Relaxed structures: Ni3Si

In Ni3Si, one Ni atom in 24 was replaced by Mn, Co or Ag. All runs used one cell of 32 atoms, in which the atoms and the lattice relaxed.

Mn substituting for Ni in Ni3Si (Pm-3m), 1 in 24, spin-polarized, relaxed in PBEsol (VASP):
{"group": "P4/mmm", "cell": {"a": 6.953, "c": 6.915}, "sites": [["Mn", "1a", 0, 0, 0], ["Ni", "1b", 0, 0, 0.5], ["Ni", "1c", 0.5, 0.5, 0], ["Ni", "1d", 0.5, 0.5, 0.5], ["Ni", "2e", 0, 0.5, 0.5], ["Ni", "2f", 0, 0.5, 0], ["Ni", "8s", 0, 0.2509, 0.2481], ["Ni", "8t", 0.2498, 0.5, 0.2515], ["Si", "4j", 0.2563, 0.2563, 0], ["Si", "4k", 0.2488, 0.2488, 0.5]]}

Co substituting for Ni in Ni3Si (Pm-3m), 1 in 24, relaxed in PBEsol (VASP):
{"group": "P4/mmm", "cell": {"a": 6.911, "c": 6.94}, "sites": [["Co", "1a", 0, 0, 0], ["Ni", "1b", 0, 0, 0.5], ["Ni", "1c", 0.5, 0.5, 0], ["Ni", "1d", 0.5, 0.5, 0.5], ["Ni", "2e", 0, 0.5, 0.5], ["Ni", "2f", 0, 0.5, 0], ["Ni", "8s", 0, 0.2499, 0.2506], ["Ni", "8t", 0.25, 0.5, 0.2495], ["Si", "4j", 0.2477, 0.2477, 0], ["Si", "4k", 0.2504, 0.2504, 0.5]]}

Ag substituting for Ni in Ni3Si (Pm-3m), 1 in 24, relaxed in PBEsol (VASP):
{"group": "P4/mmm", "cell": {"a": 6.989, "c": 6.938}, "sites": [["Ag", "1a", 0, 0, 0], ["Ni", "1b", 0, 0, 0.5], ["Ni", "1c", 0.5, 0.5, 0], ["Ni", "1d", 0.5, 0.5, 0.5], ["Ni", "2e", 0, 0.5, 0.5], ["Ni", "2f", 0, 0.5, 0], ["Ni", "8s", 0, 0.2548, 0.2554], ["Ni", "8t", 0.2507, 0.5, 0.2516], ["Si", "4j", 0.2608, 0.2608, 0], ["Si", "4k", 0.2494, 0.2494, 0.5]]}
